SrCaMg4Sb4 (C2/m)

This crystal was built from CaMg2Sb2 (P-3m1) by replacing 50% of the Ca by Sr in an ordered pattern.

PBEsol: plane-wave DFT (VASP), gave the structure
HSE03: hybrid DFT (VASP), at the PBEsol geometry

Computing times, on virtual CPUs of a shared Intel Xeon server
Method | k-points | One run
PBEsol (VASP) | 5×5×5 | 2.9 min on 1 CPU
revTPSS (VASP) | 5×5×5 | 2.4 min on 4 CPUs
HSE03 (VASP) | 3×3×3 | 3.9 min on 4 CPUs
One run is the wall time to compute the 10-atom cell from scratch, at fixed geometry with those k-points, plus any analysis of its bands, orbitals and charges, which differs between methods.

Spin-orbit coupling is left out of the properties listed below, though the crystal holds Sb. The thermal expansion is from quasi-harmonic theory to first order, for the perfect crystal. Against 85 measured crystals, PBEsol's mean coefficient was typically 8% off in insulators and 12% in metals, mostly too low, and one time in ten a quarter off or more. The phonons were computed in supercells, with k-meshes of their own. The learned potential's expansion is only a rough guide: typically 10% off PBEsol's, and at times a third or more.

data_SrCaMg4Sb4
_symmetry_space_group_name_H-M 'C2/m'
_symmetry_Int_Tables_number 12
_cell_length_a 17.239
_cell_length_b 4.68
_cell_length_c 8.084
_cell_angle_alpha 90
_cell_angle_beta 117.95
_cell_angle_gamma 90
loop_
_atom_site_label
_atom_site_fract_x
_atom_site_fract_y
_atom_site_fract_z
Mg1 0.3156 0 0.6493
Mg2 0.8142 0 0.1468
Sr1 0 0 0
Ca1 0 0.5 0.5
Sb1 0.1239 0 0.4612
Sb2 0.376 0 0.0469

Property | PBEsol | HSE03
Band gap (eV) | 0.77 | 1.26
Formation energy (eV/atom) | −0.734 | n/a
Volume per atom (Å³) | 28.81 | n/a
Mean linear thermal expansion coefficient at 300 K (10⁻⁶/K) | 13.8 | n/a

In PBEsol the gap is indirect; the valence edge is mainly Sb p. Local-orbital PBEsol in the program CP2K has no result, as its relaxation didn't settle in 14 steps.

At 0 K, PBEsol finds no imaginary vibration at the zone centre. Its PBEsol energy of mixing from CaMg2Sb2 and SrMg2Sb2 in the P-3m1 structure is +4 meV/atom.